BaCl4 (P-1)

This crystal was built from SrCl4 (P-1) by replacing Sr by Ba.

Method
r2SCAN: meta-GGA DFT (our DFT code), gave the structure
HSE06: hybrid DFT (VASP), at the r2SCAN geometry
PBEsol: plane-wave DFT (our DFT code), relaxed for itself
r2SCAN+D3(BJ)-ATM: meta-GGA DFT (our DFT code), relaxed for itself

Computing times, on virtual CPUs of a shared AMD EPYC server
Method | k-points | One run
r2SCAN (our DFT code) | 6×4×4 | 1.7 min on 1 CPU
PBEsol (our DFT code) | 6×4×4 | 75 s on 1 CPU
r2SCAN+D3(BJ)-ATM (our DFT code) | 6×4×4 | 52 s on 1 CPU
DD-PBE0 (VASP) | 3×2×2 | not given
HSE06 (VASP) | 3×2×2 | not given
HSE06+BSE (VASP) | 5×4×3 | not given
One run is the wall time to compute the 10-atom cell from scratch, at fixed geometry with those k-points, plus any analysis of its bands, orbitals and charges, which differs between methods. One run of DD-PBE0 (VASP) leaves out the run for its permittivity. The time of a method with +BSE in its name includes its semilocal bands and screening, but not the run whose gap it borrows.

The cell's proportions changed by 41% as it relaxed.

Properties
Property | r2SCAN | HSE06 | PBEsol | r2SCAN+D3(BJ)-ATM
Band gap (eV) | 2.95 | 4.10 | 2.50 | 2.91
Formation energy (eV/atom) | −1.775 | n/a | −1.611 | −1.844
Volume per atom (Å³) | 29.30 | n/a | 27.70 | 28.46
Mean static permittivity | 9.6 | n/a | 14.0 | 9.9
Bulk modulus (GPa) | n/a | n/a | 18 | n/a
Harmonic-mean hole mass (m_e) | n/a | n/a | 2.12 | 2.35

In r2SCAN the gap is indirect; the valence edge is mainly Cl p; the conduction edge is mainly Cl p. The machine-learned potential SevenNet-l3i5+D3(BJ) has no result, as it relaxes the parent to another structure. Excitons were added by the Bethe-Salpeter equation (HSE06+BSE, in VASP), on PBEsol bands moved rigidly to the gap of HSE06. In tests, such excitons' binding energies lay up to 35% above those of published calculations. The ions are held still. In a polar crystal their screening weakens the real binding, at times severalfold if it is well under 1 eV. HSE06's gap is often 1 to 3 eV too narrow in a wide-gap crystal, and about 1 eV in a thin film, which puts the excitons too low by as much, and an index up to 15% too high. In HSE06+BSE, the lowest direct exciton's binding energy is 2.07 eV and the lowest bright exciton's energy is 3.21 eV. The binding energy counts from the smallest direct gap, and that exciton is dark or weak.

Stability
At 0 K, r2SCAN finds no imaginary vibration at the zone centre.

Structure
data_BaCl4
_symmetry_space_group_name_H-M 'P-1'
_symmetry_Int_Tables_number 2
_cell_length_a 4.999
_cell_length_b 7.693
_cell_length_c 8.12
_cell_angle_alpha 109.99
_cell_angle_beta 90.18
_cell_angle_gamma 93.14
loop_
_atom_site_label
_atom_site_fract_x
_atom_site_fract_y
_atom_site_fract_z
Cl1 0.2516 0.1317 0.9146
Cl2 0.2219 0.7993 0.4697
Cl3 0.8769 0.3624 0.1325
Cl4 0.5853 0.5184 0.2837
Ba1 0.267 0.0953 0.2832